Crystal record: ZnCd7S2Se2Te4 (Pm)

ZnCd7S2Se2Te4 was derived from Cd4SSeTe2 (R3m; itself made from Cd4SeTe3 by substitution) by replacing 12.5% of the Cd by Zn in an ordered pattern.

How was it computed?
Structure relaxed by PBEsol in the program VASP. Also run on that structure: the hybrid HSE03 (VASP). Relaxed separately: the machine-learned potential PET-OMat-S.

Computing times, on virtual CPUs of a shared server
Method | k-points | One run
PBEsol (VASP) | 5×3×2 | 5.1 min on 2 CPUs
HSE03 (VASP) | 3×2×1 | 4.5 min on 6 CPUs
PET-OMat-S | n/a | under 1 s on 1 CPU
One run is the wall time to compute the 16-atom cell from scratch, at fixed geometry with those k-points, plus any analysis of its bands, orbitals and charges, which differs between methods.

Spin-orbit coupling is left out of the properties listed below, though the crystal holds Te. The formation energy's elemental references include the S8 molecule.

Where are the atoms?
Monoclinic, Pm (No. 6), with a = 7.565 Å, b = 4.369 Å, c = 14.463 Å, β = 100.1°
S 1a (0.189, 0, 0.5688), 1b (0.691, 1/2, 0.5704)
Se 1a (0.937, 0, 0.8116), 1b (0.433, 1/2, 0.8000)
Zn 1a (0.995, 0, 0.9836)
Cd 1b (0.493, 1/2, 0.9841), 1a (0.245, 0, 0.7464), 1b (0.753, 1/2, 0.7485), 1b (0.008, 1/2, 0.5221), 1a (0.507, 0, 0.5215), 1a (0.751, 0, 0.2482), 1b (0.247, 1/2, 0.2443)
Te 1b (0.943, 1/2, 0.3258), 1a (0.440, 0, 0.3234), 1a (0.699, 0, 0.0530), 1b (0.168, 1/2, 0.0482)

What does the calculation predict?
Method | Band gap (eV) | Formation energy (eV/atom) | Volume per atom (Å³) | Bulk modulus (GPa)
PBEsol | 0.10 | −0.459 | 29.41 | n/a
HSE03 | 0.86 | n/a | n/a | n/a
PET-OMat-S | n/a | −0.526 | 31.16 | 41

The PBEsol gap is so narrow that the bands may be crossed or inverted.

What is known of its stability?
At 0 K, PET-OMat-S finds no imaginary vibration in a supercell of 32 atoms.